Relaxed structures: YbB2

In YbB2, one B atom in 36 was replaced by C, O or Ga. All runs used one cell of 54 atoms, in which the atoms and the lattice relaxed.

YbB2 (P6/mmm), relaxed in r2SCAN:
{"group": "P6/mmm", "cell": {"a": 3.228, "c": 3.837}, "sites": [["B", "2d", "1/3", "2/3", 0.5], ["Yb", "1a", 0, 0, 0]]}

YbB2 (P6/mmm), relaxed in PBEsol:
{"group": "P6/mmm", "cell": {"a": 3.201, "c": 3.787}, "sites": [["B", "2d", "1/3", "2/3", 0.5], ["Yb", "1a", 0, 0, 0]]}

YbB2 (P6/mmm), relaxed in HISS:
{"group": "P6/mmm", "cell": {"a": 3.225, "c": 3.984}, "sites": [["B", "2d", "1/3", "2/3", 0.5], ["Yb", "1a", 0, 0, 0]]}

C substituting for B in YbB2 (P6/mmm), 1 in 36, relaxed in r2SCAN:
{"group": "R3m", "cell": {"a": 9.649, "c": 23.029}, "sites": [["B", "3a", 0, 0, 0.1947], ["B", "3a", 0, 0, 0.3611], ["B", "3a", 0, 0, 0.5278], ["B", "3a", 0, 0, 0.6944], ["B", "3a", 0, 0, 0.8609], ["B", "9b", 0.1071, 0.2142, 0.0278], ["B", "9b", 0.1104, 0.5552, 0.3611], ["B", "9b", 0.1109, 0.2218, 0.3611], ["B", "9b", 0.111, 0.5555, 0.1943], ["B", "9b", 0.111, 0.2221, 0.1946], ["B", "9b", 0.111, 0.5555, 0.5278], ["B", "18c", 0.0002, 0.3334, 0.5278], ["B", "18c", 0.0032, 0.3348, 0.6945], ["C", "3a", 0, 0, 0.0278], ["Yb", "9b", 0.2207, 0.1103, 0.9442], ["Yb", "9b", 0.2207, 0.1104, 0.1114], ["Yb", "9b", 0.2219, 0.4438, 0.9446], ["Yb", "9b", 0.2219, 0.4438, 0.111], ["Yb", "9b", 0.2222, 0.1111, 0.7776], ["Yb", "9b", 0.2222, 0.1111, 0.6112]]}

C substituting for B in YbB2 (P6/mmm), 1 in 36, relaxed in PBEsol:
{"group": "R3m", "cell": {"a": 9.568, "c": 22.732}, "sites": [["B", "3a", 0, 0, 0.1948], ["B", "3a", 0, 0, 0.3611], ["B", "3a", 0, 0, 0.5278], ["B", "3a", 0, 0, 0.6944], ["B", "3a", 0, 0, 0.8608], ["B", "9b", 0.1066, 0.2133, 0.0278], ["B", "9b", 0.1106, 0.5553, 0.3611], ["B", "9b", 0.111, 0.222, 0.3611], ["B", "9b", 0.111, 0.222, 0.1946], ["B", "9b", 0.111, 0.5555, 0.1943], ["B", "9b", 0.1111, 0.2222, 0.8611], ["B", "18c", 0.0002, 0.3334, 0.5278], ["B", "18c", 0.0029, 0.335, 0.6945], ["C", "3a", 0, 0, 0.0278], ["Yb", "9b", 0.2208, 0.1104, 0.1114], ["Yb", "9b", 0.2208, 0.1104, 0.9442], ["Yb", "9b", 0.2218, 0.4437, 0.9447], ["Yb", "9b", 0.2218, 0.4437, 0.111], ["Yb", "9b", 0.2222, 0.1111, 0.6112], ["Yb", "9b", 0.2222, 0.1111, 0.7776]]}

O substituting for B in YbB2 (P6/mmm), 1 in 36, relaxed in r2SCAN (doubtful: the result may have an error that comes from the set-up or the analysis):
54
Lattice="-4.8586 8.4294 -0.0002 -4.8707 -8.4364 0 0.0042 5.6218 7.6423" pbc="T T T"
Yb -1.612 2.805 0.04
Yb -3.285 -5.629 0.077
Yb -0.016 0.034 0.077
B -4.872 -4.225 1.912
B -6.492 -3.733 1.914
B -3.263 -3.697 1.913
B -6.472 -1.861 1.914
B -3.294 -1.849 1.913
B -8.071 -0.976 1.913
B -1.677 -0.951 1.913
B -4.881 -0.932 1.912
B -2.025 0.706 1.912
B -7.938 0.833 1.911
B -4.872 0.91 1.914
O -9.217 1.572 1.913
B -6.438 1.852 1.913
B -3.261 1.863 1.914
B -6.483 3.751 1.915
B -3.252 3.752 1.916
B -4.87 4.686 1.918
B -4.867 6.55 1.915
Yb -8.152 2.797 3.752
Yb -4.877 2.805 3.828
Yb -1.599 2.797 3.784
Yb -6.499 5.626 3.833
Yb -3.245 5.632 3.828
Yb -4.876 8.473 3.752
Yb -4.876 -2.765 3.899
Yb -6.467 -0.016 3.868
Yb -3.291 -0.02 3.899
B -6.512 1.876 5.727
B -3.242 1.876 5.733
B -6.516 3.741 5.701
B -3.234 3.741 5.697
B -8.121 4.679 5.742
B -4.874 4.688 5.689
B -1.622 4.68 5.733
B -4.874 6.584 5.701
B -6.49 7.505 5.742
B -3.257 7.513 5.727
B -6.495 9.366 5.736
B -3.247 9.373 5.727
B -4.865 10.307 5.715
B -4.865 12.189 5.736
B -4.877 -0.934 5.798
B -4.875 0.94 5.766
B -8.112 6.557 5.779
B -1.629 6.563 5.766
Yb -1.626 2.813 7.634
Yb -4.875 2.856 7.569
Yb -6.461 5.604 7.601
Yb -3.288 5.605 7.569
Yb -4.872 8.438 7.637
Yb -3.25 11.248 7.637

O substituting for B in YbB2 (P6/mmm), 1 in 36, relaxed in PBEsol (doubtful: the result may have an error that comes from the set-up or the analysis):
54
Lattice="-4.8146 8.3565 -0.0005 -4.8297 -8.3652 0 0.0054 5.5737 7.539" pbc="T T T"
Yb -1.591 2.777 0.045
Yb -3.258 -5.579 0.068
Yb -0.018 0.033 0.068
B -4.826 -4.216 1.884
B -6.444 -3.702 1.888
B -3.221 -3.672 1.887
B -6.42 -1.848 1.888
B -3.255 -1.839 1.887
B -8.012 -0.968 1.887
B -1.651 -0.952 1.887
B -4.837 -0.926 1.885
B -1.982 0.71 1.884
B -7.889 0.836 1.885
B -4.83 0.906 1.888
O -9.175 1.578 1.888
B -6.388 1.845 1.887
B -3.236 1.854 1.888
B -6.426 3.716 1.89
B -3.224 3.72 1.891
B -4.824 4.643 1.893
B -4.822 6.494 1.89
Yb -8.08 2.774 3.71
Yb -1.577 2.769 3.726
Yb -4.833 8.398 3.71
Yb -4.833 -2.747 3.835
Yb -6.416 -0.014 3.805
Yb -3.258 -0.019 3.835
Yb -4.832 2.781 3.776
Yb -6.439 5.576 3.78
Yb -3.215 5.582 3.776
B -6.454 3.709 5.626
B -3.204 3.708 5.62
B -4.83 4.647 5.615
B -4.83 6.522 5.626
B -4.82 10.218 5.645
B -4.835 -0.927 5.709
B -4.832 0.931 5.683
B -6.452 1.857 5.65
B -3.213 1.859 5.654
B -8.049 4.639 5.664
B -1.607 4.64 5.654
B -8.04 6.5 5.697
B -1.613 6.507 5.683
B -6.432 7.438 5.664
B -3.225 7.446 5.65
B -6.435 9.285 5.661
B -3.215 9.291 5.653
B -4.82 12.083 5.661
Yb -4.83 2.828 7.476
Yb -1.609 2.787 7.533
Yb -6.408 5.558 7.508
Yb -3.254 5.556 7.476
Yb -4.825 8.364 7.534
Yb -3.217 11.149 7.534

Ga substituting for B in YbB2 (P6/mmm), 1 in 36, relaxed in r2SCAN:
{"group": "R3m", "cell": {"a": 9.755, "c": 23.18}, "sites": [["B", "3a", 0, 0, 0.1931], ["B", "3a", 0, 0, 0.361], ["B", "3a", 0, 0, 0.5282], ["B", "3a", 0, 0, 0.6946], ["B", "3a", 0, 0, 0.862], ["B", "9b", 0.0845, 0.5423, 0.6943], ["B", "9b", 0.11, 0.555, 0.8608], ["B", "9b", 0.1101, 0.2203, 0.3611], ["B", "9b", 0.1105, 0.221, 0.528], ["B", "9b", 0.1107, 0.2213, 0.8613], ["B", "9b", 0.1108, 0.2216, 0.6945], ["B", "18c", 0.0011, 0.3315, 0.3611], ["B", "18c", 0.0011, 0.334, 0.1945], ["Ga", "3a", 0, 0, 0.0279], ["Yb", "9b", 0.2189, 0.4378, 0.7802], ["Yb", "9b", 0.219, 0.438, 0.6087], ["Yb", "9b", 0.2199, 0.11, 0.4453], ["Yb", "9b", 0.22, 0.11, 0.2766], ["Yb", "9b", 0.222, 0.444, 0.4445], ["Yb", "9b", 0.2221, 0.4442, 0.2781]]}

Ga substituting for B in YbB2 (P6/mmm), 1 in 36, relaxed in PBEsol:
{"group": "R3m", "cell": {"a": 9.674, "c": 22.878}, "sites": [["B", "3a", 0, 0, 0.0277], ["B", "3a", 0, 0, 0.1948], ["B", "3a", 0, 0, 0.3612], ["B", "3a", 0, 0, 0.5289], ["B", "3a", 0, 0, 0.8596], ["B", "9b", 0.084, 0.542, 0.361], ["B", "9b", 0.1101, 0.5551, 0.5273], ["B", "9b", 0.1103, 0.2205, 0.0277], ["B", "9b", 0.1105, 0.2211, 0.1946], ["B", "9b", 0.1107, 0.2214, 0.3612], ["B", "9b", 0.1107, 0.2215, 0.5281], ["B", "18c", 0.0009, 0.336, 0.6945], ["B", "18c", 0.001, 0.3339, 0.8611], ["Ga", "3a", 0, 0, 0.6946], ["Yb", "9b", 0.2187, 0.4375, 0.4468], ["Yb", "9b", 0.2188, 0.4377, 0.2755], ["Yb", "9b", 0.2199, 0.1099, 0.9433], ["Yb", "9b", 0.2199, 0.11, 0.1119], ["Yb", "9b", 0.2221, 0.4442, 0.1112], ["Yb", "9b", 0.2221, 0.4443, 0.9447]]}

Ga substituting for B in YbB2 (P6/mmm), 1 in 36, relaxed in HISS:
{"group": "R3m", "cell": {"a": 9.73, "c": 24.191}, "sites": [["B", "3a", 0, 0, 0.1402], ["B", "3a", 0, 0, 0.4718], ["B", "3a", 0, 0, 0.6387], ["B", "3a", 0, 0, 0.8048], ["B", "3a", 0, 0, 0.9725], ["B", "9b", 0.2053, 0.4105, 0.9723], ["B", "9b", 0.2161, 0.108, 0.9724], ["B", "9b", 0.2211, 0.1106, 0.8052], ["B", "9b", 0.2212, 0.1106, 0.4721], ["B", "9b", 0.2215, 0.4431, 0.806], ["B", "9b", 0.2222, 0.1111, 0.6387], ["B", "18c", 0.0003, 0.3324, 0.8056], ["B", "18c", 0.0008, 0.3336, 0.3056], ["Ga", "3a", 0, 0, 0.3053], ["Yb", "9b", 0.1047, 0.5523, 0.8853], ["Yb", "9b", 0.1052, 0.5526, 0.0591], ["Yb", "9b", 0.1099, 0.2197, 0.8869], ["Yb", "9b", 0.11, 0.2201, 0.0579], ["Yb", "9b", 0.1104, 0.5552, 0.2222], ["Yb", "9b", 0.1108, 0.5554, 0.3886]]}
